Relaxed structures: YTaIr2Sb2

Superlattices of YTaIr2Sb2 and ScTaIr2Sb2 were built with (100) interfaces. Each has n planes of Y and then n of Sc, and n was varied. Indices refer to the conventional cell of the ordered crystal (Pmn21). On the cubic axes of the simpler crystal in which Y and Ta aren't told apart, (100) is of the type {110}. Each stands free: its atoms and lattice relaxed, so the two kinds of layer share one in-plane lattice. The two pure crystals are given unstrained, in the same structure.

YTaIr2Sb2 (Pmn21), relaxed in r2SCAN (VASP):
{"group": "Pmn2_1", "cell": {"a": 4.491, "b": 9.041, "c": 6.356}, "sites": [["Ir", "2a", 0, 0.3912, 0.7254], ["Ir", "2a", 0, 0.849, 0.7685], ["Sb", "2a", 0, 0.1286, 0.5042], ["Sb", "2a", 0, 0.6271, 0.4798], ["Ta", "2a", 0, 0.6187, 0.9876], ["Y", "2a", 0, 0.1239, 0.9999]]}

YScTa2Ir4Sb4 (Pm), 1 + 1 superlattice, relaxed in PBEsol (VASP):
{"group": "Pm", "cell": {"a": 6.265, "b": 4.434, "c": 8.873, "beta": 90.22}, "sites": [["Ir", "1a", 0.2291, 0, 0.1405], ["Ir", "1a", 0.2718, 0, 0.6136], ["Ir", "1b", 0.7446, 0.5, 0.8558], ["Ir", "1b", 0.7736, 0.5, 0.3903], ["Sb", "1a", 0.4972, 0, 0.8746], ["Sb", "1a", 0.516, 0, 0.3729], ["Sb", "1b", 0.0218, 0.5, 0.6319], ["Sb", "1b", 0.9935, 0.5, 0.1201], ["Sc", "1a", 0.9995, 0, 0.8751], ["Ta", "1a", 0.0098, 0, 0.3788], ["Ta", "1b", 0.5134, 0.5, 0.6218], ["Y", "1b", 0.499, 0.5, 0.1246]]}

YScTa2Ir4Sb4 (P21), 2 + 2 superlattice, relaxed in PBEsol (VASP):
{"group": "P2_1", "cell": {"a": 8.867, "b": 6.265, "c": 8.874, "beta": 90.01}, "sites": [["Ir", "2a", 0.1202, 0.2642, 0.8605], ["Ir", "2a", 0.1238, 0.2288, 0.3878], ["Ir", "2a", 0.3696, 0.7609, 0.1457], ["Ir", "2a", 0.374, 0.7253, 0.6108], ["Sb", "2a", 0.1223, 0.9837, 0.6301], ["Sb", "2a", 0.1231, 0.0093, 0.1225], ["Sb", "2a", 0.3722, 0.4786, 0.3709], ["Sb", "2a", 0.373, 0.5012, 0.8767], ["Sc", "2a", 0.1246, 0.5038, 0.1244], ["Ta", "2a", 0.1242, 0.4893, 0.6225], ["Ta", "2a", 0.374, 0.9875, 0.3795], ["Y", "2a", 0.3751, 0.9983, 0.875]]}

ScTaIr2Sb2 (Pmn21), relaxed in PBEsol (VASP):
{"group": "Pmn2_1", "cell": {"a": 4.398, "b": 8.794, "c": 6.213}, "sites": [["Ir", "2a", 0, 0.386, 0.7292], ["Ir", "2a", 0, 0.8623, 0.7592], ["Sb", "2a", 0, 0.1197, 0.5039], ["Sb", "2a", 0, 0.6317, 0.4833], ["Sc", "2a", 0, 0.1244, 0.0008], ["Ta", "2a", 0, 0.6231, 0.9889]]}
